Crystal record: Sm2Co2Pd (Pmc21)

The starting structure is that of Sc2Ni2In (P4/mbm), with Sc replaced by Sm, Ni replaced by Co, and In replaced by Pd.

VASP relaxed the atoms and the lattice in PBE, with PBE PAW potentials (Co, Pd, Sm_3), a 520 eV cutoff, Gaussian smearing of 0.1 eV and 7×4×2 k-points along the computed cell's own vectors. The spins are collinear and spin–orbit coupling is left out, so no moment has an orbital part. An atom's moment is the part within a sphere round it, so the atoms' moments needn't add up to the cell's. In a test, such moments on V to Ni lay typically 0.2 to 0.4 μB from measured ordered moments. In a test, a search of spin orders like the one below ended with antiparallel spins for three in four known antiferromagnets, and with parallel ones for seven in eight ferromagnets.

Computing times, on virtual CPUs of a shared server
Method | k-points | Work | Runs | Total CPU time
PBE (VASP) | 7×4×2 | 1 cell of 20 atoms, relaxed | 9 | 11 h
A total includes any relaxation, mostly from another method's geometry, and further runs for band edges, spin states, other properties or references, whose cells and meshes can differ.

The relaxed crystal lies within 0.1 Å of the higher symmetry P4/mbm. In a test of crystals so near a higher symmetry, about one in twenty had stopped over 1 meV per atom short of its minimum. The 4f electrons of Sm are frozen in the core, as in Sm³⁺, so no computed moment includes theirs. By Hund's rules the free ion has 0.71 μB, from spin and orbit together, and a crystal's field can lower that. The PBE formation energy is against the pure elements, each relaxed by the same method, and has no fitted corrections. In a test on known compounds, such values lay typically 0.05 eV per atom from measured enthalpies, and over 0.18 in one case of ten. It doesn't show whether the crystal is stable against other compounds.

The crystal is orthorhombic (Pmc21). Its 20-atom cell in fractional coordinates:
a, b, c = 3.912, 7.002, 14.053 Å; α, β, γ = 90°, 90°, 90°
Co 0 0.389 0.4419
Co 0 0.113 0.1928
Co 0 0.889 0.3081
Co 0 0.613 0.0572
Co 0 0.389 0.9419
Co 0 0.113 0.6928
Co 0 0.889 0.8081
Co 0 0.613 0.5572
Pd 0 0.9989 0.0004
Pd 0 0.4989 0.2496
Pd 0 0.9989 0.5004
Pd 0 0.4989 0.7496
Sm 0.5 0.1858 0.3415
Sm 0.5 0.3134 0.0909
Sm 0.5 0.6858 0.4085
Sm 0.5 0.8134 0.1591
Sm 0.5 0.1858 0.8415
Sm 0.5 0.3134 0.5909
Sm 0.5 0.6858 0.9085
Sm 0.5 0.8134 0.6591

Spin moments in μB, without the 4f electrons of Sm, in the same order of atoms:
PBE: 0.58 0.63 0.58 −0.63 −0.58 −0.63 −0.58 0.63 0.00 0.00 0.00 0.00 −0.08 0.01 −0.08 −0.01 0.08 −0.01 0.08 0.01

Property | Method and value
Net spin moment of the 20-atom cell, without the 4f electrons of Sm | PBE gives 0.00 μB
Formation energy | PBE gives −0.261 eV/atom
Volume | PBE gives 19.25 Å³ per atom

In PBE the state given has antiparallel spins that cancel, and no gap or one of under 0.1 eV. Its spins started with sizes of 2.5 μB on Co. The cell was doubled to hold this order. The crystal was first relaxed from a start with parallel spins, and two other patterns of signs were then tried at that geometry. The lower lay 6 meV per atom of Co below the first state, so it was relaxed in its turn and is the one given. The first had no atom with a moment of 0.1 μB or more, with a net moment of 0.00 μB for this cell. So small a difference leaves the true order open. The relaxation kept the symmetry of the atoms and their starting spins. Any distortions of under 0.02 Å were then averaged out. The crystal started in the space group P4/mbm and ended in Pmc21. That change may belong to this one state at 0 K, and need not be seen in a sample.